Relaxed structures: Sc2H3F3

In Sc2H3F3, one F atom in 12 was replaced by O, S or Cl. All runs used one cell of 32 atoms, in which the atoms and the lattice relaxed.

Sc2H3F3 (R32), relaxed in PBE (VASP):
{"group": "R32", "cell": {"a": 5.621, "c": 13.799}, "sites": [["F", "9d", 0, 0.4556, 0], ["H", "9e", 0, 0.5289, 0.5], ["Sc", "6c", 0, 0, 0.2477]]}

O substituting for F in Sc2H3F3 (R32), 1 in 12, spin-polarized, relaxed in PBE (VASP):
32
Lattice="3.3375 -5.3849 -4.5409 -3.3968 -5.3867 4.4979 -6.474 -0.0531 -4.3406" pbc="T T T"
H -2.456 -5.591 -6.938
Sc -3.34 -6.727 -5.606
F -4.403 -5.141 -4.915
H -6.405 -9.396 -4.476
H -1.812 -6.318 -4.425
F -3.94 -7.914 -4.084
F 0.968 -5.185 -4.101
F -3.856 -2.491 -4.047
Sc -0.193 -6.682 -3.355
Sc -5.016 -3.999 -3.364
Sc -4.815 -9.578 -3.34
H -0.985 -8.298 -2.522
H -5.779 -5.595 -2.485
F -3.146 -10.113 -2.314
F 1.453 -7.184 -2.278
F -7.927 -7.465 -2.186
F -3.42 -4.434 -2.23
H -0.848 -5.307 -2.087
H -5.835 -2.819 -2.045
H -5.415 -8.377 -1.892
H -0.523 -2.24 -1.464
Sc -1.576 -9.594 -1.153
Sc -6.366 -6.854 -1.07
Sc -1.875 -4.03 -0.945
F -2.497 -7.99 -0.378
H -0.086 -3.228 -0.375
F -2.931 -2.353 -0.42
F -7.376 -5.249 -0.345
H -4.826 -6.695 0.168
O -2.305 -5.079 0.546
Sc -3.064 -6.698 1.108
H -4.056 -6.117 2.796

S substituting for F in Sc2H3F3 (R32), 1 in 12, spin-polarized, relaxed in PBE (VASP):
32
Lattice="2.9854 -5.582 -4.4537 -2.9102 -5.4777 4.3817 -6.1963 0.0151 -4.6382" pbc="T T T"
H -2.517 -5.763 -7.164
Sc -3.406 -6.774 -5.791
H -5.716 -9.712 -4.952
H -1.878 -6.126 -4.759
F -4.548 -5.404 -4.845
F 0.784 -4.82 -4.449
F -3.741 -8.101 -4.317
F -3.719 -3.066 -3.933
Sc -0.261 -6.362 -3.694
Sc -4.332 -9.871 -3.568
Sc -5.218 -4.41 -3.209
H -0.998 -8.075 -2.995
F -2.539 -10.112 -2.672
H -5.397 -6.243 -2.563
H -0.866 -2.901 -2.488
F 1.191 -6.879 -2.395
H -1.231 -5.291 -2.337
H -5.843 -2.801 -2.321
F -7.437 -7.917 -2.245
H -4.933 -8.912 -1.975
F -3.806 -4.466 -1.687
Sc -0.923 -9.467 -1.629
Sc -1.958 -3.832 -1.227
Sc -5.847 -7.457 -1.05
F -2.616 -1.985 -0.763
F -1.399 -7.788 -0.502
F -6.595 -5.72 -0.355
H -4.09 -7.164 -0.18
H -0.319 -3.669 -0.019
Sc -2.54 -7.198 1.039
S -1.796 -4.729 1.189
H -3.291 -5.82 2.348

Cl substituting for F in Sc2H3F3 (R32), 1 in 12, relaxed in PBE (VASP):
32
Lattice="3.3162 -5.5338 -4.5134 -3.32 -5.6164 4.6114 -6.4862 0.0376 -4.463" pbc="T T T"
H -2.432 -5.61 -6.873
Sc -3.227 -6.956 -5.659
F -4.218 -5.514 -4.657
H -6.327 -3.774 -4.62
H -1.68 -6.696 -4.489
F -4.022 -8.296 -4.368
F 0.778 -5.131 -4.276
F -3.747 -2.802 -4.104
Sc -0.038 -6.783 -3.435
Sc -4.905 -9.791 -3.331
Sc -4.922 -4.26 -3.26
H -0.888 -2.932 -2.5
H -0.883 -8.294 -2.407
F 1.665 -7.157 -2.419
F -3.192 -9.98 -2.285
H -5.714 -5.79 -2.233
H -5.675 -2.905 -2.079
H -5.57 -8.52 -1.999
F -8.154 -7.6 -2.004
H -0.787 -5.581 -2.036
F -3.309 -4.576 -2.025
Sc -1.586 -9.669 -1.127
Sc -1.593 -4.023 -1.106
Sc -6.467 -7.141 -0.945
F -2.579 -2.371 -0.444
F -2.44 -8.036 -0.213
F -7.516 -5.633 -0.109
H -0.011 -9.599 0.019
H -4.837 -6.816 0.15
Cl -2.066 -4.906 1.169
Sc -3.278 -7.068 1.354
H -4.231 -5.894 2.668
